Monoclinic Mg2GaGe from first principles

The starting structure is a calculated one from the Alexandria database (agm003628683).

Our DFT code relaxed the cell in r2SCAN, with our DFT code's soft PAW datasets, plane waves to 500 eV, Gaussian smearing of 0.1 eV. A copy was also relaxed with PBEsol (our DFT code) and the machine-learned potential PET-MAD-S 1.6.

Computing times, on virtual CPUs of a shared AMD EPYC server
Method | k-points | One run
r2SCAN (our DFT code) | 7×9×5 | 74 s on 1 CPU
r2SCAN (VASP) | 7×9×5 | not given
PBEsol (our DFT code) | 7×9×5 | 55 s on 1 CPU
r2SCAN+SOC (our DFT code) | 7×9×5 | 3.5 min on 2 CPUs
HSE06 (our DFT code) | 7×9×5 | 2.7 min on 8 CPUs
PET-MAD-S 1.6 | n/a | under 1 s on 1 CPU
One run is the wall time to compute the 8-atom cell from scratch, at fixed geometry with those k-points, plus any analysis of its bands, orbitals and charges, which differs between methods.

The density of states is a broadened average over interpolated bands, and can be 20% or more from the value at the Fermi level itself.

The crystal is monoclinic (P21/m). Its primitive cell in JSON:
{"lattice_angstrom": [[5.2255, 0.0, 0.0001], [0.0, 3.9815, 0.0], [-1.8701, 0.0, 7.5897]], "species": ["Mg", "Mg", "Mg", "Mg", "Ga", "Ga", "Ge", "Ge"], "fractional": [[0.1997, 0.75, 0.4308], [0.8003, 0.25, 0.5692], [0.7041, 0.75, 0.9318], [0.2959, 0.25, 0.0682], [0.6223, 0.75, 0.2921], [0.3777, 0.25, 0.7079], [0.133, 0.75, 0.7922], [0.867, 0.25, 0.2078]]}

Property | Method and value
Formation energy (eV/atom) | r2SCAN gives −0.183, PBEsol gives −0.177, PET-MAD-S 1.6 gives −0.178
Volume per atom (Å³) | r2SCAN gives 19.74, PBEsol gives 19.67, PET-MAD-S 1.6 gives 19.61
Bulk modulus (GPa) | PBEsol gives 55, PET-MAD-S 1.6 gives 56
Density of states at E_F (states/eV per atom) | r2SCAN gives 0.19, PBEsol gives 0.24
Shear modulus (GPa) | PBEsol gives 25, PET-MAD-S 1.6 gives 30
Debye temperature from elasticity (K) | PBEsol gives 305, PET-MAD-S 1.6 gives 335

It has no band gap in r2SCAN, and the states at the Fermi level are mainly Ga p and Ge p. It has none in HSE06 either.

At 0 K, PBEsol finds no imaginary vibration at the zone centre.